Relaxed structures: TiTa2NbS8

Shear strain was applied to TiTa2NbS8 between [100] and [001]. The strain is the decrease of the right angle between them, in hundredths of a radian. Indices refer to the conventional cell of the ordered crystal (P2/m). Only the atoms relaxed in the strained cells.

TiTa2NbS8 (P2/m), +1.8% shear strain between [100] and [001], relaxed in r2SCAN+D3(BJ):
{"group": "P2/m", "cell": {"a": 5.847, "b": 3.374, "c": 11.727, "beta": 90.97}, "sites": [["Nb", "1a", 0, 0, 0], ["S", "2m", 0.3348, 0, 0.6264], ["S", "2m", 0.3399, 0, 0.1293], ["S", "2n", 0.1606, 0.5, 0.376], ["S", "2n", 0.1649, 0.5, 0.8705], ["Ta", "1e", 0.5, 0.5, 0], ["Ta", "1h", 0.5, 0.5, 0.5], ["Ti", "1c", 0, 0, 0.5]]}

TiTa2NbS8 (P2/m), +1.8% shear strain between [100] and [001], relaxed in rVV10:
{"group": "P2/m", "cell": {"a": 5.921, "b": 3.416, "c": 11.785, "beta": 90.97}, "sites": [["Nb", "1a", 0, 0, 0], ["S", "2m", 0.3346, 0, 0.6276], ["S", "2m", 0.3397, 0, 0.1306], ["S", "2n", 0.1604, 0.5, 0.3751], ["S", "2n", 0.1647, 0.5, 0.8692], ["Ta", "1e", 0.5, 0.5, 0], ["Ta", "1h", 0.5, 0.5, 0.5], ["Ti", "1c", 0, 0, 0.5]]}

TiTa2NbS8 (P2/m), +1.8% shear strain between [100] and [001], relaxed in HSE06+D3(BJ):
{"group": "P2/m", "cell": {"a": 5.74, "b": 3.311, "c": 11.287, "beta": 90.94}, "sites": [["Nb", "1a", 0, 0, 0], ["S", "2m", 0.3329, 0, 0.6323], ["S", "2m", 0.339, 0, 0.1356], ["S", "2n", 0.159, 0.5, 0.3705], ["S", "2n", 0.164, 0.5, 0.8645], ["Ta", "1e", 0.5, 0.5, 0], ["Ta", "1h", 0.5, 0.5, 0.5], ["Ti", "1c", 0, 0, 0.5]]}

TiTa2NbS8 (P2/m), +3.6% shear strain between [100] and [001], relaxed in r2SCAN+D3(BJ):
{"group": "P2/m", "cell": {"a": 5.848, "b": 3.374, "c": 11.728, "beta": 92.01}, "sites": [["Nb", "1a", 0, 0, 0], ["S", "2m", 0.3389, 0, 0.6264], ["S", "2m", 0.3442, 0, 0.1292], ["S", "2n", 0.1564, 0.5, 0.376], ["S", "2n", 0.1606, 0.5, 0.8704], ["Ta", "1e", 0.5, 0.5, 0], ["Ta", "1h", 0.5, 0.5, 0.5], ["Ti", "1c", 0, 0, 0.5]]}

TiTa2NbS8 (P2/m), +3.6% shear strain between [100] and [001], relaxed in rVV10:
{"group": "P2/m", "cell": {"a": 5.922, "b": 3.416, "c": 11.786, "beta": 92.01}, "sites": [["Nb", "1a", 0, 0, 0], ["S", "2m", 0.3387, 0, 0.6276], ["S", "2m", 0.344, 0, 0.1305], ["S", "2n", 0.1562, 0.5, 0.3751], ["S", "2n", 0.1603, 0.5, 0.8692], ["Ta", "1e", 0.5, 0.5, 0], ["Ta", "1h", 0.5, 0.5, 0.5], ["Ti", "1c", 0, 0, 0.5]]}

TiTa2NbS8 (P2/m), +3.6% shear strain between [100] and [001], relaxed in HSE06+D3(BJ):
{"group": "P2/m", "cell": {"a": 5.741, "b": 3.311, "c": 11.288, "beta": 91.97}, "sites": [["Nb", "1a", 0, 0, 0], ["S", "2m", 0.3369, 0, 0.6323], ["S", "2m", 0.3433, 0, 0.1355], ["S", "2n", 0.1549, 0.5, 0.3705], ["S", "2n", 0.1597, 0.5, 0.8645], ["Ta", "1e", 0.5, 0.5, 0], ["Ta", "1h", 0.5, 0.5, 0.5], ["Ti", "1c", 0, 0, 0.5]]}

TiTa2NbS8 (P2/m), +5.4% shear strain between [100] and [001], relaxed in r2SCAN+D3(BJ):
{"group": "P2/m", "cell": {"a": 5.849, "b": 3.374, "c": 11.73, "beta": 93.04}, "sites": [["Nb", "1a", 0, 0, 0], ["S", "2m", 0.343, 0, 0.6264], ["S", "2m", 0.3485, 0, 0.1292], ["S", "2n", 0.1523, 0.5, 0.376], ["S", "2n", 0.1563, 0.5, 0.8704], ["Ta", "1e", 0.5, 0.5, 0], ["Ta", "1h", 0.5, 0.5, 0.5], ["Ti", "1c", 0, 0, 0.5]]}

TiTa2NbS8 (P2/m), +5.4% shear strain between [100] and [001], relaxed in rVV10:
{"group": "P2/m", "cell": {"a": 5.923, "b": 3.416, "c": 11.789, "beta": 93.04}, "sites": [["Nb", "1a", 0, 0, 0], ["S", "2m", 0.3428, 0, 0.6275], ["S", "2m", 0.3483, 0, 0.1305], ["S", "2n", 0.1522, 0.5, 0.3751], ["S", "2n", 0.156, 0.5, 0.8692], ["Ta", "1e", 0.5, 0.5, 0], ["Ta", "1h", 0.5, 0.5, 0.5], ["Ti", "1c", 0, 0, 0.5]]}

TiTa2NbS8 (P2/m), +5.4% shear strain between [100] and [001], relaxed in HSE06+D3(BJ):
{"group": "P2/m", "cell": {"a": 5.742, "b": 3.311, "c": 11.29, "beta": 93.0}, "sites": [["Nb", "1a", 0, 0, 0], ["S", "2m", 0.3409, 0, 0.6322], ["S", "2m", 0.3476, 0, 0.1355], ["S", "2n", 0.1509, 0.5, 0.3705], ["S", "2n", 0.1554, 0.5, 0.8646], ["Ta", "1e", 0.5, 0.5, 0], ["Ta", "1h", 0.5, 0.5, 0.5], ["Ti", "1c", 0, 0, 0.5]]}
